Crystal record: AgZnVS3O (P1)

This crystal was built from AgZnVO4 (I-4) by replacing 75% of the O by S in an ordered pattern.

We optimised the atoms and lattice with plane-wave PBEsol in our DFT code. We then ran the hybrid HSE06 (our DFT code) on the result. For comparison we relaxed it with local-orbital PBEsol+U (SIESTA; U = 2.5 eV on V 3d).

Computing times, on virtual CPUs of a shared AMD EPYC server
Method | k-points | One run
PBEsol (our DFT code) | 6×6×6 | 93 s on 1 CPU
PBEsol+U (SIESTA) | 6×6×6 | not given
r2SCAN (our DFT code) | 6×6×6 | 81 s on 1 CPU
TASK (VASP) | 6×6×6 | not given
HSE06 (our DFT code) | 4×4×4 | 2.1 min on 1 CPU
PBEsol+DMFT (w2dynamics) | 8×6×6 | not given
One run is the wall time to compute the 7-atom cell from scratch, at fixed geometry with those k-points, plus any analysis of its bands, orbitals and charges, which differs between methods. DMFT's k-points and times are for primitive cells, which can have fewer atoms, and one run covers its bands and all the iterations of its loop.

The formation energy's elemental references include the S8 molecule. A review of the runs doubts the band gap and volume per atom from r2SCAN (our DFT code) and PBEsol+U (SIESTA), as this method may have relaxed the cell to another structure than the given one.

The crystal is triclinic (P1). Its primitive cell in extended XYZ format, in Å:
7
Lattice="-4.8108 2.8809 -2.5353 -4.7674 -2.6878 2.6409 4.6946 2.8441 2.6935" pbc="T T T"
O -3.545 -0.531 1.546
S -1.167 1.439 1.45
S 1.392 4.165 1.418
S -6.224 1.415 1.143
V -2.464 0.129 2.617
Zn 0.011 2.891 2.766
Ag -0.411 5.358 0.257

V has 1 O at 1.66 and 3 S at 2.17 to 2.19 Å; Zn has 1 O at 1.95 and 3 S at 2.29 to 2.32 Å; Ag has 3 S at 2.40 to 2.45 Å.

Band gap (eV): PBEsol gives 0.65, HSE06 gives 1.62, PBEsol+U gives 0.62
Formation energy (eV/atom): PBEsol gives −0.820
Volume per atom (Å³): PBEsol gives 20.86, PBEsol+U gives 20.19
Bulk modulus (GPa): PBEsol gives 21
Harmonic-mean electron mass (m_e): PBEsol gives 0.733, PBEsol+U gives 0.734
Harmonic-mean hole mass (m_e): PBEsol+U gives 0.87

In PBEsol the gap is indirect; the valence edge is mainly S p and Ag d; the conduction edge is mainly V d. Dynamical mean-field theory (PBEsol+DMFT in w2dynamics; U = 5.8 eV and J = 0.64 eV on V d; a static U of 8 eV on O p and 3 eV on S p) describes the paramagnet at 600 K. Such results depend on U and J, and a gap is typically 0.6 eV off. The paramagnet is an insulator, whose states are 7% V d just below the gap and 69% just above. It has a gap of about 0.7 eV and no large unscreened d moment.

At 0 K, PBEsol finds no imaginary vibration at the zone centre. Its PBEsol energy of mixing from AgZnVO4 and AgZnVS4 in the I-4 structure is −4 meV/atom.